Relaxed structures: La3Cu8Zn

One point defect at a time was put into La3Cu8Zn: La vacancy (next to 12 Cu, 1 La and 3 Zn); La vacancy (next to 12 Cu and 4 La). The perfect cell has 36 atoms. Its lattice was held, and the atoms relaxed.

La3Cu8Zn (P3m1), relaxed in r2SCAN:
{"group": "P3m1", "cell": {"a": 5.261, "c": 8.578}, "sites": [["Cu", "1c", "2/3", "1/3", 0.4435], ["Cu", "1c", "2/3", "1/3", 0.9504], ["Cu", "3d", 0.347, 0.1735, 0.7118], ["Cu", "3d", 0.5006, 0.0012, 0.1964], ["La", "1a", 0, 0, 0.3953], ["La", "1a", 0, 0, 0.9982], ["La", "1b", "1/3", "2/3", 0.5436], ["Zn", "1b", "1/3", "2/3", 0.9193]]}

La3Cu8Zn (P3m1), relaxed in PBEsol:
{"group": "P3m1", "cell": {"a": 5.181, "c": 8.53}, "sites": [["Cu", "1c", "2/3", "1/3", 0.4471], ["Cu", "1c", "2/3", "1/3", 0.9512], ["Cu", "3d", 0.3429, 0.1714, 0.7128], ["Cu", "3d", 0.5003, 0.0006, 0.1974], ["La", "1a", 0, 0, 0.0018], ["La", "1a", 0, 0, 0.3969], ["La", "1b", "1/3", "2/3", 0.5384], ["Zn", "1b", "1/3", "2/3", 0.9088]]}

A neutral La vacancy (next to 12 Cu, 1 La and 3 Zn) in La3Cu8Zn (P3m1), 36-atom cell, relaxed in r2SCAN:
{"group": "P31m", "cell": {"a": 9.111, "c": 8.578}, "sites": [["Cu", "3c", 0, 0.5179, 0.798], ["Cu", "3c", 0, 0.6803, 0.5551], ["Cu", "3c", 0, 0.6892, 0.0426], ["Cu", "3c", 0, 0.8408, 0.2803], ["Cu", "6d", 0.1553, 0.6735, 0.2878], ["Cu", "6d", 0.1626, 0.35, 0.8072], ["La", "1a", 0, 0, 0.706], ["La", "2b", "1/3", "2/3", 0.0128], ["La", "2b", "1/3", "2/3", 0.5991], ["La", "3c", 0, 0.3303, 0.4508], ["Zn", "3c", 0, 0.2332, 0.0656]]}

A neutral La vacancy (next to 12 Cu, 1 La and 3 Zn) in La3Cu8Zn (P3m1), 36-atom cell, relaxed in PBEsol:
{"group": "P31m", "cell": {"a": 8.974, "c": 8.53}, "sites": [["Cu", "3c", 0, 0.5112, 0.7983], ["Cu", "3c", 0, 0.6782, 0.5527], ["Cu", "3c", 0, 0.6858, 0.0443], ["Cu", "3c", 0, 0.8391, 0.2828], ["Cu", "6d", 0.1591, 0.6723, 0.2872], ["Cu", "6d", 0.1654, 0.3463, 0.8066], ["La", "1a", 0, 0, 0.6943], ["La", "2b", "1/3", "2/3", 0.0088], ["La", "2b", "1/3", "2/3", 0.6001], ["La", "3c", 0, 0.3319, 0.4536], ["Zn", "3c", 0, 0.2417, 0.0692]]}

A neutral La vacancy (next to 12 Cu and 4 La) in La3Cu8Zn (P3m1), 36-atom cell, relaxed in r2SCAN:
{"group": "P31m", "cell": {"a": 9.111, "c": 8.578}, "sites": [["Cu", "3c", 0, 0.4758, 0.8134], ["Cu", "3c", 0, 0.6471, 0.5651], ["Cu", "3c", 0, 0.6511, 0.0485], ["Cu", "3c", 0, 0.8386, 0.2405], ["Cu", "6d", 0.1529, 0.6584, 0.303], ["Cu", "6d", 0.1585, 0.8101, 0.8026], ["La", "1a", 0, 0, 0.9292], ["La", "2b", "1/3", "2/3", 0.019], ["La", "2b", "1/3", "2/3", 0.6048], ["La", "3c", 0, 0.2878, 0.4668], ["Zn", "3c", 0, 0.3178, 0.0862]]}

A neutral La vacancy (next to 12 Cu and 4 La) in La3Cu8Zn (P3m1), 36-atom cell, relaxed in PBEsol:
{"group": "P31m", "cell": {"a": 8.974, "c": 8.53}, "sites": [["Cu", "3c", 0, 0.4857, 0.8086], ["Cu", "3c", 0, 0.6519, 0.5594], ["Cu", "3c", 0, 0.6573, 0.047], ["Cu", "3c", 0, 0.8359, 0.2551], ["Cu", "6d", 0.1568, 0.6596, 0.2972], ["Cu", "6d", 0.1625, 0.8203, 0.8003], ["La", "1a", 0, 0, 0.9474], ["La", "2b", "1/3", "2/3", 0.0088], ["La", "2b", "1/3", "2/3", 0.6016], ["La", "3c", 0, 0.2933, 0.4713], ["Zn", "3c", 0, 0.3239, 0.0979]]}
